Relaxed structures: Sb4Te3

In Sb4Te3, one Sb atom in 32 (site 2 of 4) was replaced by P or Fe. All runs used one cell of 56 atoms, in which the atoms and the lattice relaxed.

Sb4Te3 (R-3m), relaxed in r2SCAN+rVV10:
{"group": "R-3m", "cell": {"a": 4.301, "c": 84.54}, "sites": [["Sb", "6c", 0, 0, 0.0318], ["Sb", "6c", 0, 0, 0.2507], ["Sb", "6c", 0, 0, 0.3195], ["Sb", "6c", 0, 0, 0.4626], ["Te", "6c", 0, 0, 0.1058], ["Te", "6c", 0, 0, 0.1842], ["Te", "6c", 0, 0, 0.3959]]}

P substituting for Sb (site 2 of 4) in Sb4Te3 (R-3m), 1 in 32, relaxed in r2SCAN+rVV10:
{"group": "R3m", "cell": {"a": 8.58, "c": 84.456}, "sites": [["P", "3a", 0, 0, 0.2572], ["Sb", "3a", 0, 0, 0.0316], ["Sb", "3a", 0, 0, 0.3193], ["Sb", "3a", 0, 0, 0.4625], ["Sb", "3a", 0, 0, 0.541], ["Sb", "3a", 0, 0, 0.6801], ["Sb", "3a", 0, 0, 0.7492], ["Sb", "3a", 0, 0, 0.9672], ["Sb", "9b", 0.0001, 0.5, 0.7493], ["Sb", "9b", 0.0001, 0.5001, 0.0314], ["Sb", "9b", 0.0006, 0.5003, 0.6801], ["Sb", "9b", 0.0006, 0.5003, 0.4627], ["Sb", "9b", 0.001, 0.5005, 0.9677], ["Sb", "9b", 0.0042, 0.5021, 0.5367], ["Sb", "9b", 0.0065, 0.5032, 0.2497], ["Sb", "9b", 0.1671, 0.3342, 0.6521], ["Te", "3a", 0, 0, 0.1058], ["Te", "3a", 0, 0, 0.1838], ["Te", "3a", 0, 0, 0.3958], ["Te", "3a", 0, 0, 0.6037], ["Te", "3a", 0, 0, 0.816], ["Te", "3a", 0, 0, 0.8938], ["Te", "9b", 0.0052, 0.5026, 0.1847], ["Te", "9b", 0.0067, 0.5034, 0.8952], ["Te", "9b", 0.1667, 0.3334, 0.7291], ["Te", "9b", 0.1668, 0.3335, 0.4391], ["Te", "9b", 0.167, 0.334, 0.1493], ["Te", "9b", 0.1762, 0.3525, 0.9375]]}

P substituting for Sb (site 2 of 4) in Sb4Te3 (R-3m), 1 in 32, relaxed in rVV10:
{"group": "R3m", "cell": {"a": 8.784, "c": 84.552}, "sites": [["P", "3a", 0, 0, 0.7437], ["Sb", "3a", 0, 0, 0.0335], ["Sb", "3a", 0, 0, 0.2507], ["Sb", "3a", 0, 0, 0.3194], ["Sb", "3a", 0, 0, 0.46], ["Sb", "3a", 0, 0, 0.5365], ["Sb", "3a", 0, 0, 0.681], ["Sb", "3a", 0, 0, 0.9676], ["Sb", "9b", 0, 0.5, 0.9678], ["Sb", "9b", 0.0015, 0.5008, 0.6816], ["Sb", "9b", 0.1668, 0.3335, 0.5838], ["Sb", "9b", 0.1669, 0.3339, 0.6526], ["Sb", "9b", 0.1671, 0.3343, 0.3662], ["Sb", "9b", 0.1672, 0.3343, 0.8696], ["Sb", "9b", 0.1685, 0.3371, 0.7977], ["Sb", "9b", 0.1696, 0.3391, 0.0838], ["Te", "3a", 0, 0, 0.1068], ["Te", "3a", 0, 0, 0.1827], ["Te", "3a", 0, 0, 0.3963], ["Te", "3a", 0, 0, 0.6042], ["Te", "3a", 0, 0, 0.8175], ["Te", "3a", 0, 0, 0.8936], ["Te", "9b", 0.0002, 0.5001, 0.6043], ["Te", "9b", 0.0003, 0.5001, 0.8936], ["Te", "9b", 0.0008, 0.5004, 0.1828], ["Te", "9b", 0.0199, 0.51, 0.3962], ["Te", "9b", 0.1692, 0.3384, 0.15], ["Te", "9b", 0.1698, 0.3395, 0.4389]]}

Fe substituting for Sb (site 2 of 4) in Sb4Te3 (R-3m), 1 in 32, spin-polarized, relaxed in r2SCAN+rVV10:
{"group": "R3m", "cell": {"a": 8.56, "c": 84.156}, "sites": [["Fe", "3a", 0, 0, 0.2497], ["Sb", "3a", 0, 0, 0.0313], ["Sb", "3a", 0, 0, 0.3186], ["Sb", "3a", 0, 0, 0.463], ["Sb", "3a", 0, 0, 0.5389], ["Sb", "3a", 0, 0, 0.6798], ["Sb", "3a", 0, 0, 0.7493], ["Sb", "3a", 0, 0, 0.9664], ["Sb", "9b", 0, 0.5, 0.6798], ["Sb", "9b", 0.0015, 0.5007, 0.967], ["Sb", "9b", 0.1667, 0.3334, 0.7965], ["Sb", "9b", 0.1668, 0.3335, 0.0828], ["Sb", "9b", 0.1669, 0.3337, 0.3646], ["Sb", "9b", 0.1678, 0.3356, 0.5846], ["Sb", "9b", 0.1681, 0.3362, 0.6515], ["Sb", "9b", 0.1685, 0.337, 0.8718], ["Te", "3a", 0, 0, 0.1061], ["Te", "3a", 0, 0, 0.1843], ["Te", "3a", 0, 0, 0.3957], ["Te", "3a", 0, 0, 0.6047], ["Te", "3a", 0, 0, 0.8167], ["Te", "3a", 0, 0, 0.8945], ["Te", "9b", 0.0042, 0.5021, 0.1851], ["Te", "9b", 0.019, 0.5095, 0.8957], ["Te", "9b", 0.1668, 0.3337, 0.4394], ["Te", "9b", 0.1669, 0.3338, 0.729], ["Te", "9b", 0.1669, 0.3338, 0.1499], ["Te", "9b", 0.178, 0.3561, 0.9358]]}

Fe substituting for Sb (site 2 of 4) in Sb4Te3 (R-3m), 1 in 32, spin-polarized, relaxed in rVV10:
{"group": "R3m", "cell": {"a": 8.762, "c": 84.308}, "sites": [["Fe", "3a", 0, 0, 0.2493], ["Sb", "3a", 0, 0, 0.0321], ["Sb", "3a", 0, 0, 0.3183], ["Sb", "3a", 0, 0, 0.464], ["Sb", "3a", 0, 0, 0.538], ["Sb", "3a", 0, 0, 0.6802], ["Sb", "3a", 0, 0, 0.7495], ["Sb", "3a", 0, 0, 0.9656], ["Sb", "9b", 0, 0.5, 0.4642], ["Sb", "9b", 0.0002, 0.5001, 0.6804], ["Sb", "9b", 0.0019, 0.5009, 0.9665], ["Sb", "9b", 0.1668, 0.3336, 0.083], ["Sb", "9b", 0.1671, 0.3341, 0.3653], ["Sb", "9b", 0.1676, 0.3352, 0.5843], ["Sb", "9b", 0.1683, 0.3366, 0.8707], ["Sb", "9b", 0.1687, 0.3374, 0.6512], ["Te", "3a", 0, 0, 0.1067], ["Te", "3a", 0, 0, 0.183], ["Te", "3a", 0, 0, 0.3958], ["Te", "3a", 0, 0, 0.6044], ["Te", "3a", 0, 0, 0.818], ["Te", "3a", 0, 0, 0.8938], ["Te", "9b", 0.0047, 0.5024, 0.1839], ["Te", "9b", 0.0226, 0.5113, 0.8953], ["Te", "9b", 0.1668, 0.3337, 0.44], ["Te", "9b", 0.1668, 0.3337, 0.7291], ["Te", "9b", 0.167, 0.3339, 0.1512], ["Te", "9b", 0.1806, 0.3612, 0.9354]]}
